Hexagonal NbCuAl from first principles

This crystal was modelled from TiCuAl (P63/mmc) by replacing Ti by Nb.

r2SCAN: meta-GGA DFT (our DFT code), gave the structure
PBEsol: plane-wave DFT (our DFT code), relaxed for itself

Computing times, on virtual CPUs of a shared AMD EPYC server
Method | k-points | One run
r2SCAN (our DFT code) | 10×10×7 | 32 s on 1 CPU
PBEsol (our DFT code) | 10×10×7 | 14 s on 1 CPU
TPSS (Quantum ESPRESSO) | 10×10×7 | not given
HSE06 (our DFT code) | 8×8×6 | 30 s on 4 CPUs
One run is the wall time to compute the 6-atom cell from scratch, at fixed geometry with those k-points, plus any analysis of its bands, orbitals and charges, which differs between methods.

A machine-learned potential finds that this structure, once disturbed, distorts and gains at least 29 meV per atom. The plasma energy is the unscreened one, from the bands' slopes on the Fermi surface, which was sampled on a fine grid of its own, and not on the k-mesh. It is not the plasmon's energy, which is shifted by transitions between bands. Among metals that have been measured, Drude fits to optical data mostly come within 10% of such values for simple and noble metals. They are up to about 40% lower for transition metals and their compounds, and lower still for strongly correlated ones. The mean over directions is a root mean square, and can be far from the value in any one direction: here the values in the basal plane and along c differ by a factor of up to 2.4. The product ρλ of resistivity and mean free path follows from the Fermi surface alone, which was sampled on a fine grid of its own, and not on the k-mesh. It assumes one mean free path λ for all electrons, and gives neither ρ nor λ by itself. The smaller it is, the less resistivity a thin film's or wire's surfaces add. As a guide to real films it is rough: among metals that have been measured, fits to resistivity against thickness match it for some, and are larger for most, at times tenfold. The mean over directions is a harmonic one, and can be far from the value in any one direction: here the values in the basal plane and along c differ by a factor of up to 5.6.

Formation energy (eV/atom): r2SCAN gives −0.215, PBEsol gives −0.182
Volume per atom (Å³): r2SCAN gives 15.00, PBEsol gives 14.78
Drude plasma energy (mean over directions), in eV: r2SCAN gives 3.13, PBEsol gives 3.06
Resistivity times mean free path, ρλ (mean over directions), in 10⁻¹⁶ Ω m²: r2SCAN gives 21.0, PBEsol gives 20.4

It has no band gap in r2SCAN, and the states at the Fermi level are mainly Nb d. It has none in HSE06 either.

At 0 K, PBEsol finds no imaginary vibration at the zone centre, though the machine-learned potential MACE-MPA-0 finds it unstable, with imaginary vibration in a supercell of 48 atoms (down to 75i cm⁻¹).

The crystal is hexagonal (P63/mmc). Its primitive cell in extended XYZ format, in Å:
6
Lattice="4.1994 0 0 -2.0997 3.6368 0 0 0 5.8916" pbc="T T T"
Al 0 2.425 4.419
Al 2.1 1.212 1.473
Nb 0 0 0
Nb 0 0 2.946
Cu 0 2.425 1.473
Cu 2.1 1.212 4.419